Relaxed structures: PbFCl

In PbFCl, every Pb atom was replaced by Ca or Ba. Each began in the structure of PbFCl, and the atoms and the lattice relaxed within its symmetry.

CaFCl (F-43m), held on the lattice of PbFCl, relaxed in LDA (Quantum ESPRESSO):
{"group": "F-43m", "cell": {"a": 6.404}, "sites": [["Ca", "4a", 0, 0, 0], ["Cl", "4c", 0.25, 0.25, 0.25], ["F", "4d", 0.25, 0.25, 0.75]]}
